Relaxed structures: CoIr3Ge2

Hydrostatic pressure was applied to CoIr3Ge2. The atoms and the lattice relaxed at each pressure.

CoIr3Ge2 (P-6m2), at 2 GPa, relaxed in r2SCAN (VASP):
{"group": "P-6m2", "cell": {"a": 4.15, "c": 5.472}, "sites": [["Co", "1b", 0, 0, 0.5], ["Ge", "1a", 0, 0, 0], ["Ge", "1d", "1/3", "2/3", 0.5], ["Ir", "1c", "1/3", "2/3", 0], ["Ir", "2i", "2/3", "1/3", 0.2592]]}

CoIr3Ge2 (P-6m2), at 2 GPa, relaxed in PBEsol (VASP):
{"group": "P-6m2", "cell": {"a": 4.142, "c": 5.433}, "sites": [["Co", "1b", 0, 0, 0.5], ["Ge", "1a", 0, 0, 0], ["Ge", "1d", "1/3", "2/3", 0.5], ["Ir", "1c", "1/3", "2/3", 0], ["Ir", "2i", "2/3", "1/3", 0.2584]]}

CoIr3Ge2 (P-6m2), at 4 GPa, relaxed in r2SCAN (VASP):
{"group": "P-6m2", "cell": {"a": 4.141, "c": 5.454}, "sites": [["Co", "1b", 0, 0, 0.5], ["Ge", "1a", 0, 0, 0], ["Ge", "1d", "1/3", "2/3", 0.5], ["Ir", "1c", "1/3", "2/3", 0], ["Ir", "2i", "2/3", "1/3", 0.259]]}

CoIr3Ge2 (P-6m2), at 4 GPa, relaxed in PBEsol (VASP):
{"group": "P-6m2", "cell": {"a": 4.133, "c": 5.417}, "sites": [["Co", "1b", 0, 0, 0.5], ["Ge", "1a", 0, 0, 0], ["Ge", "1d", "1/3", "2/3", 0.5], ["Ir", "1c", "1/3", "2/3", 0], ["Ir", "2i", "2/3", "1/3", 0.2583]]}

CoIr3Ge2 (P-6m2), at 6 GPa, relaxed in r2SCAN (VASP):
{"group": "P-6m2", "cell": {"a": 4.133, "c": 5.437}, "sites": [["Co", "1b", 0, 0, 0.5], ["Ge", "1a", 0, 0, 0], ["Ge", "1d", "1/3", "2/3", 0.5], ["Ir", "1c", "1/3", "2/3", 0], ["Ir", "2i", "2/3", "1/3", 0.2589]]}

CoIr3Ge2 (P-6m2), at 6 GPa, relaxed in PBEsol (VASP):
{"group": "P-6m2", "cell": {"a": 4.125, "c": 5.402}, "sites": [["Co", "1b", 0, 0, 0.5], ["Ge", "1a", 0, 0, 0], ["Ge", "1d", "1/3", "2/3", 0.5], ["Ir", "1c", "1/3", "2/3", 0], ["Ir", "2i", "2/3", "1/3", 0.2582]]}

CoIr3Ge2 (P-6m2), at 8 GPa, relaxed in r2SCAN (VASP):
{"group": "P-6m2", "cell": {"a": 4.125, "c": 5.422}, "sites": [["Co", "1b", 0, 0, 0.5], ["Ge", "1a", 0, 0, 0], ["Ge", "1d", "1/3", "2/3", 0.5], ["Ir", "1c", "1/3", "2/3", 0], ["Ir", "2i", "2/3", "1/3", 0.2588]]}

CoIr3Ge2 (P-6m2), at 8 GPa, relaxed in PBEsol (VASP):
{"group": "P-6m2", "cell": {"a": 4.117, "c": 5.387}, "sites": [["Co", "1b", 0, 0, 0.5], ["Ge", "1a", 0, 0, 0], ["Ge", "1d", "1/3", "2/3", 0.5], ["Ir", "1c", "1/3", "2/3", 0], ["Ir", "2i", "2/3", "1/3", 0.2581]]}
